TaZrW2 (P2/m)

TaZrW2 was modelled from TaNbW2 (P2/m; itself made from TaW by substitution) by replacing Nb by Zr.

Method
The geometry is from PBEsol (420 eV cutoff) under symmetry constraints. Values from the machine-learned potential SevenNet-0 follow a separate relaxation.

Computing times, on virtual CPUs of a shared Intel Xeon (Granite Rapids) server
Method | k-points | One run
PBEsol | 14×9×7 | 1.9 min on 1 CPU
r2SCAN+SOC | 14×9×7 | 6.6 min on 2 CPUs
SevenNet-0 | n/a | under 1 s on 1 CPU
One run is the wall time to compute the 4-atom cell from scratch, at fixed geometry with those k-points, plus any analysis of its bands, orbitals and charges, which differs between methods.

The density of states is a broadened average over interpolated bands, and can be 20% or more from the value at the Fermi level itself. The Fermi velocity is from interpolated bands, which at times puts it 10 to 20% too low.

Structure
The crystal is monoclinic (P2/m). Its primitive cell in extended XYZ format, in Å:
4
Lattice="2.822 0 0.0011 0 4.5551 0 -0.8853 0 5.3576" pbc="T T T"
Zr 0.968 0 2.679
Ta 0 0 0
W 1.906 2.278 1.313
W 0.03 2.278 4.045

Stability
At 0 K, PBEsol finds no imaginary vibration at the zone centre, though SevenNet-0 finds it unstable, with imaginary vibration in a supercell of 64 atoms (down to 34i cm⁻¹). In PBEsol it is unstable against its elements.

Properties
Property | PBEsol | SevenNet-0
Formation energy (eV/atom) | 0.096 | 0.037
Volume per atom (Å³) | 17.22 | 18.14
Bulk modulus (GPa) | n/a | 181
Density of states at E_F (states/eV per atom) | 1.08 | n/a
Highest phonon at Γ (cm⁻¹) | 230 | 202
Mean Fermi velocity (10⁵ m/s) | 4.4 | n/a

It has no band gap in PBEsol, and the states at the Fermi level are mainly W d, Zr d and Ta d.